Relaxed structures: Bi2Te3

In Bi2Te3, one Bi atom in 14 was replaced by Si, Mn or Ge. All runs used one cell of 35 atoms, in which the atoms and the lattice relaxed.

Bi2Te3 (R-3m), relaxed in r2SCAN+D3(BJ) (our DFT code):
{"group": "R-3m", "cell": {"a": 4.392, "c": 31.63}, "sites": [["Bi", "6c", 0, 0, 0.3979], ["Te", "3a", 0, 0, 0], ["Te", "6c", 0, 0, 0.2148]]}

Bi2Te3 (R-3m), relaxed in rVV10 (our DFT code):
{"group": "R-3m", "cell": {"a": 4.488, "c": 31.298}, "sites": [["Bi", "6c", 0, 0, 0.3995], ["Te", "3a", 0, 0, 0], ["Te", "6c", 0, 0, 0.2117]]}

Bi2Te3 (R-3m), relaxed in LDA (CP2K):
{"group": "R-3m", "cell": {"a": 4.369, "c": 30.399}, "sites": [["Bi", "6c", 0, 0, 0.3993], ["Te", "3a", 0, 0, 0], ["Te", "6c", 0, 0, 0.2111]]}

Si substituting for Bi in Bi2Te3 (R-3m), 1 in 14, relaxed in r2SCAN+D3(BJ) (our DFT code):
{"group": "R3", "cell": {"a": 11.549, "c": 31.409}, "sites": [["Bi", "3a", 0, 0, 0.9697], ["Bi", "9b", 0.041, 0.8025, 0.6351], ["Bi", "9b", 0.0469, 0.8065, 0.8403], ["Bi", "9b", 0.1408, 0.4286, 0.9702], ["Bi", "9b", 0.146, 0.4243, 0.1737], ["Si", "3a", 0, 0, 0.1655], ["Te", "3a", 0, 0, 0.3581], ["Te", "3a", 0, 0, 0.5704], ["Te", "3a", 0, 0, 0.7854], ["Te", "9b", 0.0461, 0.814, 0.2376], ["Te", "9b", 0.0475, 0.8089, 0.0241], ["Te", "9b", 0.0516, 0.8121, 0.4519], ["Te", "9b", 0.1408, 0.4306, 0.3579], ["Te", "9b", 0.1437, 0.4272, 0.5711], ["Te", "9b", 0.1607, 0.4505, 0.7883]]}

Si substituting for Bi in Bi2Te3 (R-3m), 1 in 14, relaxed in rVV10 (our DFT code):
{"group": "R3", "cell": {"a": 11.792, "c": 31.225}, "sites": [["Bi", "3a", 0, 0, 0.971], ["Bi", "9b", 0.0405, 0.8023, 0.6363], ["Bi", "9b", 0.0476, 0.8067, 0.8388], ["Bi", "9b", 0.1407, 0.4281, 0.9717], ["Bi", "9b", 0.1455, 0.4244, 0.1721], ["Si", "3a", 0, 0, 0.1655], ["Te", "3a", 0, 0, 0.3607], ["Te", "3a", 0, 0, 0.5704], ["Te", "3a", 0, 0, 0.7827], ["Te", "9b", 0.0464, 0.8146, 0.2375], ["Te", "9b", 0.0473, 0.8087, 0.0266], ["Te", "9b", 0.0512, 0.8116, 0.4492], ["Te", "9b", 0.1399, 0.4311, 0.3606], ["Te", "9b", 0.1438, 0.4268, 0.5711], ["Te", "9b", 0.1607, 0.4504, 0.7861]]}

Si substituting for Bi in Bi2Te3 (R-3m), 1 in 14, relaxed in LDA (CP2K):
{"group": "R3", "cell": {"a": 11.466, "c": 30.289}, "sites": [["Bi", "3a", 0, 0, 0.6851], ["Bi", "9b", 0.0411, 0.8035, 0.3503], ["Bi", "9b", 0.0491, 0.8075, 0.5525], ["Bi", "9b", 0.1415, 0.4269, 0.6855], ["Bi", "9b", 0.1443, 0.4246, 0.886], ["Si", "3a", 0, 0, 0.8878], ["Te", "3a", 0, 0, 0.0757], ["Te", "3a", 0, 0, 0.2849], ["Te", "3a", 0, 0, 0.4954], ["Te", "9b", 0.0451, 0.8197, 0.9499], ["Te", "9b", 0.0467, 0.808, 0.7418], ["Te", "9b", 0.0509, 0.8113, 0.1621], ["Te", "9b", 0.1389, 0.4324, 0.0752], ["Te", "9b", 0.1439, 0.4269, 0.2854], ["Te", "9b", 0.1642, 0.4553, 0.5016]]}

Mn substituting for Bi in Bi2Te3 (R-3m), 1 in 14, spin-polarized, relaxed in r2SCAN+D3(BJ) (our DFT code):
{"group": "R3", "cell": {"a": 11.549, "c": 31.266}, "sites": [["Bi", "3a", 0, 0, 0.3162], ["Bi", "9b", 0.0483, 0.2389, 0.9829], ["Bi", "9b", 0.05, 0.2412, 0.7803], ["Bi", "9b", 0.1413, 0.7125, 0.3165], ["Bi", "9b", 0.1425, 0.7169, 0.1138], ["Mn", "3a", 0, 0, 0.1062], ["Te", "3a", 0, 0, 0.5019], ["Te", "3a", 0, 0, 0.7142], ["Te", "3a", 0, 0, 0.9277], ["Te", "9b", 0.0429, 0.2155, 0.1617], ["Te", "9b", 0.0432, 0.2365, 0.5947], ["Te", "9b", 0.0492, 0.2391, 0.3811], ["Te", "9b", 0.1428, 0.715, 0.9278], ["Te", "9b", 0.143, 0.7156, 0.5017], ["Te", "9b", 0.1531, 0.7112, 0.7175]]}

Mn substituting for Bi in Bi2Te3 (R-3m), 1 in 14, spin-polarized, relaxed in rVV10 (our DFT code):
{"group": "R3", "cell": {"a": 11.794, "c": 31.055}, "sites": [["Bi", "3a", 0, 0, 0.685], ["Bi", "9b", 0.0447, 0.8069, 0.3514], ["Bi", "9b", 0.05, 0.8091, 0.5516], ["Bi", "9b", 0.1426, 0.4271, 0.6851], ["Bi", "9b", 0.1432, 0.4254, 0.885], ["Mn", "3a", 0, 0, 0.8931], ["Te", "3a", 0, 0, 0.0747], ["Te", "3a", 0, 0, 0.2855], ["Te", "3a", 0, 0, 0.4954], ["Te", "9b", 0.0437, 0.8238, 0.9481], ["Te", "9b", 0.0476, 0.8091, 0.7415], ["Te", "9b", 0.0502, 0.8104, 0.1623], ["Te", "9b", 0.1387, 0.4307, 0.0746], ["Te", "9b", 0.1443, 0.4271, 0.2854], ["Te", "9b", 0.1653, 0.4569, 0.5037]]}

Mn substituting for Bi in Bi2Te3 (R-3m), 1 in 14, spin-polarized, relaxed in LDA (CP2K):
{"group": "R3", "cell": {"a": 11.476, "c": 30.125}, "sites": [["Bi", "3a", 0, 0, 0.315], ["Bi", "9b", 0.0487, 0.2397, 0.9815], ["Bi", "9b", 0.0509, 0.2409, 0.7815], ["Bi", "9b", 0.1393, 0.7104, 0.3155], ["Bi", "9b", 0.1421, 0.7162, 0.1148], ["Mn", "3a", 0, 0, 0.1071], ["Te", "3a", 0, 0, 0.5053], ["Te", "3a", 0, 0, 0.7147], ["Te", "3a", 0, 0, 0.9244], ["Te", "9b", 0.0412, 0.2357, 0.5913], ["Te", "9b", 0.0416, 0.2089, 0.1634], ["Te", "9b", 0.0501, 0.2393, 0.3814], ["Te", "9b", 0.1423, 0.7144, 0.9243], ["Te", "9b", 0.1438, 0.7167, 0.5053], ["Te", "9b", 0.1581, 0.7104, 0.7189]]}

Ge substituting for Bi in Bi2Te3 (R-3m), 1 in 14, relaxed in r2SCAN+D3(BJ) (our DFT code):
{"group": "R3", "cell": {"a": 11.564, "c": 31.32}, "sites": [["Bi", "3a", 0, 0, 0.3156], ["Bi", "9b", 0.0458, 0.2379, 0.9821], ["Bi", "9b", 0.0527, 0.2419, 0.7792], ["Bi", "9b", 0.1375, 0.7091, 0.3167], ["Bi", "9b", 0.1409, 0.7152, 0.1126], ["Ge", "3a", 0, 0, 0.1189], ["Te", "3a", 0, 0, 0.5007], ["Te", "3a", 0, 0, 0.7148], ["Te", "3a", 0, 0, 0.9275], ["Te", "9b", 0.0452, 0.2246, 0.1658], ["Te", "9b", 0.0452, 0.237, 0.5941], ["Te", "9b", 0.0492, 0.2389, 0.3811], ["Te", "9b", 0.1427, 0.7147, 0.9278], ["Te", "9b", 0.1443, 0.7165, 0.5007], ["Te", "9b", 0.1448, 0.7136, 0.7141]]}

Ge substituting for Bi in Bi2Te3 (R-3m), 1 in 14, relaxed in rVV10 (our DFT code):
{"group": "R3", "cell": {"a": 11.809, "c": 31.192}, "sites": [["Bi", "3a", 0, 0, 0.6856], ["Bi", "9b", 0.0424, 0.8044, 0.3511], ["Bi", "9b", 0.049, 0.8077, 0.5526], ["Bi", "9b", 0.1413, 0.4284, 0.6858], ["Bi", "9b", 0.1435, 0.4252, 0.8859], ["Ge", "3a", 0, 0, 0.882], ["Te", "3a", 0, 0, 0.075], ["Te", "3a", 0, 0, 0.2854], ["Te", "3a", 0, 0, 0.4968], ["Te", "9b", 0.0469, 0.8126, 0.9522], ["Te", "9b", 0.0477, 0.8091, 0.7412], ["Te", "9b", 0.0493, 0.8104, 0.1634], ["Te", "9b", 0.141, 0.4304, 0.075], ["Te", "9b", 0.1437, 0.4276, 0.2857], ["Te", "9b", 0.1538, 0.4419, 0.4989]]}

Ge substituting for Bi in Bi2Te3 (R-3m), 1 in 14, relaxed in LDA (CP2K):
{"group": "R3", "cell": {"a": 11.485, "c": 30.267}, "sites": [["Bi", "3a", 0, 0, 0.9711], ["Bi", "9b", 0.0422, 0.8045, 0.6365], ["Bi", "9b", 0.0496, 0.8079, 0.8383], ["Bi", "9b", 0.1415, 0.4276, 0.9713], ["Bi", "9b", 0.1434, 0.4253, 0.1716], ["Ge", "3a", 0, 0, 0.1705], ["Te", "3a", 0, 0, 0.3614], ["Te", "3a", 0, 0, 0.571], ["Te", "3a", 0, 0, 0.7814], ["Te", "9b", 0.0464, 0.8146, 0.2371], ["Te", "9b", 0.0475, 0.8087, 0.0278], ["Te", "9b", 0.0494, 0.8105, 0.4481], ["Te", "9b", 0.1407, 0.4312, 0.3613], ["Te", "9b", 0.1438, 0.4277, 0.5714], ["Te", "9b", 0.156, 0.4447, 0.7846]]}
